Relaxed structures: Sc2SiSe

Films of Sc2SiSe with (001) faces were cut to different thicknesses. Each has the bulk's composition, and bare surfaces. Indices refer to the conventional cell of the ordered crystal (Cmcm). The in-plane lattice was held at the bulk's, and all atoms relaxed.

The (001) surface of Sc2SiSe (Cmcm), 3.7 Å film, relaxed in r2SCAN:
8
Lattice="10.7021 0.0009 0 -0.7035 3.8153 0 0 0 14.8586" pbc="T T F"
Se 3.98 0.734 6.133
Sc 1.16 0.214 6.395
Si 9.519 1.755 6.545
Sc 6.676 1.231 7.053
Sc 3.323 2.585 7.805
Si 0.479 2.061 8.314
Sc 8.838 3.602 8.463
Se 6.019 3.082 8.726

The (001) surface of Sc2SiSe (Cmcm), 3.7 Å film, relaxed in PBEsol:
8
Lattice="10.5774 -0.002 0 -0.6963 3.7763 0 0 0 14.8586" pbc="T T F"
Se 3.942 0.727 6.133
Sc 1.185 0.218 6.408
Si 9.404 1.734 6.548
Sc 6.578 1.213 7.043
Sc 3.303 2.561 7.815
Si 0.477 2.04 8.31
Sc 8.697 3.556 8.451
Se 5.939 3.047 8.725

The (001) surface of Sc2SiSe (Cmcm), 5.6 Å film, relaxed in r2SCAN:
12
Lattice="10.7021 0.0009 0 -0.7035 3.8153 0 0 0 16.7173" pbc="T T F"
Se 3.933 0.725 6.382
Si 9.688 1.786 6.409
Sc 1.277 0.235 6.483
Sc 6.653 1.227 6.687
Si 0.426 2.051 8.359
Sc 3.349 2.59 8.359
Se 6.072 3.092 8.359
Sc 8.711 3.579 8.359
Sc 6.653 1.227 10.03
Sc 1.277 0.235 10.234
Se 3.933 0.725 10.335
Si 9.688 1.786 10.308

The (001) surface of Sc2SiSe (Cmcm), 5.6 Å film, relaxed in PBEsol:
12
Lattice="10.5774 -0.002 0 -0.6963 3.7763 0 0 0 16.7173" pbc="T T F"
Se 3.897 0.719 6.387
Si 9.561 1.763 6.423
Sc 1.286 0.237 6.496
Sc 6.566 1.211 6.694
Si 0.425 2.031 8.359
Sc 3.317 2.564 8.359
Se 5.985 3.056 8.359
Sc 8.59 3.536 8.359
Sc 6.566 1.211 10.023
Sc 1.286 0.237 10.222
Se 3.897 0.719 10.33
Si 9.561 1.763 10.294

The (001) surface of Sc2SiSe (Cmcm), 7.4 Å film, relaxed in r2SCAN:
16
Lattice="10.7021 0.0009 0 -0.7035 3.8153 0 0 0 18.5759" pbc="T T F"
Se 3.977 0.733 6.235
Sc 1.253 0.231 6.438
Si 9.639 1.777 6.433
Sc 6.671 1.23 6.798
Sc 3.232 2.569 8.14
Si 0.473 2.06 8.29
Sc 8.702 3.577 8.343
Se 6.053 3.089 8.504
Se 3.946 0.728 10.071
Sc 1.297 0.239 10.233
Si 9.526 1.756 10.286
Sc 6.766 1.248 10.436
Sc 3.327 2.586 11.777
Si 0.36 2.039 12.142
Sc 8.746 3.585 12.137
Se 6.021 3.083 12.341

The (001) surface of Sc2SiSe (Cmcm), 7.4 Å film, relaxed in PBEsol:
16
Lattice="10.5774 -0.002 0 -0.6963 3.7763 0 0 0 18.5759" pbc="T T F"
Se 3.924 0.724 6.243
Sc 1.246 0.23 6.46
Si 9.504 1.752 6.454
Sc 6.554 1.209 6.826
Sc 3.219 2.546 8.148
Si 0.458 2.037 8.304
Sc 8.578 3.534 8.361
Se 5.967 3.053 8.525
Se 3.914 0.722 10.05
Sc 1.303 0.24 10.215
Si 9.424 1.738 10.272
Sc 6.662 1.228 10.428
Sc 3.327 2.566 11.75
Si 0.377 2.022 12.122
Sc 8.636 3.545 12.116
Se 5.957 3.051 12.333
